Relaxed structures: IrNi5Cu2Al8

Biaxial strain was applied to IrNi5Cu2Al8 in the (001) plane. Positive strain is tensile. Indices refer to the conventional cell of the ordered crystal (Cmmm). On the cubic axes of the simpler crystal in which Ni and Ir aren't told apart, (001) is of the type {110}. The atoms and the rest of the lattice relaxed, so that the only stress is the imposed one.

IrNi5Cu2Al8 (Cmmm), relaxed in r2SCAN (VASP):
{"group": "Cmmm", "cell": {"a": 5.827, "b": 8.213, "c": 8.197}, "sites": [["Al", "4e", 0.25, 0.25, 0], ["Al", "4f", 0.25, 0.25, 0.5], ["Al", "8o", 0.2427, 0.5, 0.2458], ["Cu", "2a", 0, 0, 0], ["Cu", "2c", 0, 0.5, 0.5], ["Ir", "2d", 0, 0, 0.5], ["Ni", "2b", 0, 0.5, 0], ["Ni", "8n", 0, 0.2459, 0.2491]]}

IrNi5Cu2Al8 (Cmmm), -1% biaxial strain in the (001) plane, relaxed in PBEsol (VASP):
{"group": "Cmmm", "cell": {"a": 5.769, "b": 8.131, "c": 8.257}, "sites": [["Al", "4e", 0.25, 0.25, 0], ["Al", "4f", 0.25, 0.25, 0.5], ["Al", "8o", 0.2427, 0.5, 0.2458], ["Cu", "2a", 0, 0, 0], ["Cu", "2c", 0, 0.5, 0.5], ["Ir", "2d", 0, 0, 0.5], ["Ni", "2b", 0, 0.5, 0], ["Ni", "8n", 0, 0.2456, 0.2489]]}

IrNi5Cu2Al8 (Cmmm), -1% biaxial strain in the (001) plane, relaxed in r2SCAN (VASP):
{"group": "Cmmm", "cell": {"a": 5.769, "b": 8.131, "c": 8.254}, "sites": [["Al", "4e", 0.25, 0.25, 0], ["Al", "4f", 0.25, 0.25, 0.5], ["Al", "8o", 0.2429, 0.5, 0.2457], ["Cu", "2a", 0, 0, 0], ["Cu", "2c", 0, 0.5, 0.5], ["Ir", "2d", 0, 0, 0.5], ["Ni", "2b", 0, 0.5, 0], ["Ni", "8n", 0, 0.246, 0.2489]]}

IrNi5Cu2Al8 (Cmmm), +1% biaxial strain in the (001) plane, relaxed in PBEsol (VASP):
{"group": "Cmmm", "cell": {"a": 5.886, "b": 8.295, "c": 8.14}, "sites": [["Al", "4e", 0.25, 0.25, 0], ["Al", "4f", 0.25, 0.25, 0.5], ["Al", "8o", 0.2424, 0.5, 0.2458], ["Cu", "2a", 0, 0, 0], ["Cu", "2c", 0, 0.5, 0.5], ["Ir", "2d", 0, 0, 0.5], ["Ni", "2b", 0, 0.5, 0], ["Ni", "8n", 0, 0.2455, 0.2494]]}

IrNi5Cu2Al8 (Cmmm), +1% biaxial strain in the (001) plane, relaxed in r2SCAN (VASP):
{"group": "Cmmm", "cell": {"a": 5.886, "b": 8.296, "c": 8.142}, "sites": [["Al", "4e", 0.25, 0.25, 0], ["Al", "4f", 0.25, 0.25, 0.5], ["Al", "8o", 0.2426, 0.5, 0.2458], ["Cu", "2a", 0, 0, 0], ["Cu", "2c", 0, 0.5, 0.5], ["Ir", "2d", 0, 0, 0.5], ["Ni", "2b", 0, 0.5, 0], ["Ni", "8n", 0, 0.2458, 0.2494]]}

IrNi5Cu2Al8 (Cmmm), +2% biaxial strain in the (001) plane, relaxed in PBEsol (VASP):
{"group": "Cmmm", "cell": {"a": 5.944, "b": 8.377, "c": 8.081}, "sites": [["Al", "4e", 0.25, 0.25, 0], ["Al", "4f", 0.25, 0.25, 0.5], ["Al", "8o", 0.2423, 0.5, 0.2458], ["Cu", "2a", 0, 0, 0], ["Cu", "2c", 0, 0.5, 0.5], ["Ir", "2d", 0, 0, 0.5], ["Ni", "2b", 0, 0.5, 0], ["Ni", "8n", 0, 0.2454, 0.2497]]}

IrNi5Cu2Al8 (Cmmm), +2% biaxial strain in the (001) plane, relaxed in r2SCAN (VASP):
{"group": "Cmmm", "cell": {"a": 5.944, "b": 8.378, "c": 8.086}, "sites": [["Al", "4e", 0.25, 0.25, 0], ["Al", "4f", 0.25, 0.25, 0.5], ["Al", "8o", 0.2425, 0.5, 0.2458], ["Cu", "2a", 0, 0, 0], ["Cu", "2c", 0, 0.5, 0.5], ["Ir", "2d", 0, 0, 0.5], ["Ni", "2b", 0, 0.5, 0], ["Ni", "8n", 0, 0.2458, 0.2496]]}

IrNi5Cu2Al8 (Cmmm), +2% biaxial strain in the (001) plane, other dimensions held, relaxed in PBEsol (VASP):
{"group": "Cmmm", "cell": {"a": 5.944, "b": 8.377, "c": 8.199}, "sites": [["Al", "4e", 0.25, 0.25, 0], ["Al", "4f", 0.25, 0.25, 0.5], ["Al", "8o", 0.2426, 0.5, 0.2462], ["Cu", "2a", 0, 0, 0], ["Cu", "2c", 0, 0.5, 0.5], ["Ir", "2d", 0, 0, 0.5], ["Ni", "2b", 0, 0.5, 0], ["Ni", "8n", 0, 0.2453, 0.2495]]}

IrNi5Cu2Al8 (Cmmm), +2% biaxial strain in the (001) plane, other dimensions held, relaxed in r2SCAN (VASP):
{"group": "Cmmm", "cell": {"a": 5.944, "b": 8.378, "c": 8.197}, "sites": [["Al", "4e", 0.25, 0.25, 0], ["Al", "4f", 0.25, 0.25, 0.5], ["Al", "8o", 0.2428, 0.5, 0.2462], ["Cu", "2a", 0, 0, 0], ["Cu", "2c", 0, 0.5, 0.5], ["Ir", "2d", 0, 0, 0.5], ["Ni", "2b", 0, 0.5, 0], ["Ni", "8n", 0, 0.2457, 0.2495]]}
